Relaxed structures: SnS

Films of SnS were cut with (010) or (110) faces. Each has the bulk's composition, and bare surfaces. The in-plane lattice was held at the bulk's, and all atoms relaxed.

The (110) surface of SnS (Pnma), 7.6 Å film, relaxed in PBE (GPAW):
16
Lattice="12.0982 0 0 0 4.4444 0 0 0 19.6701" pbc="T T F"
S 7.404 0 6.606
Sn 0.894 0 6.768
S 3.381 0 7.377
Sn 9.625 4.444 7.845
Sn 6.516 2.222 7.918
S 0.597 2.223 8.322
Sn 3.168 2.223 8.941
S 8.809 2.222 9.185
S 5.942 0 10.486
Sn 11.583 0.001 10.729
S 2.056 0 11.348
Sn 5.126 2.222 11.825
Sn 8.235 4.444 11.752
S 11.37 2.223 12.293
Sn 1.759 2.223 12.902
S 7.347 2.222 13.064
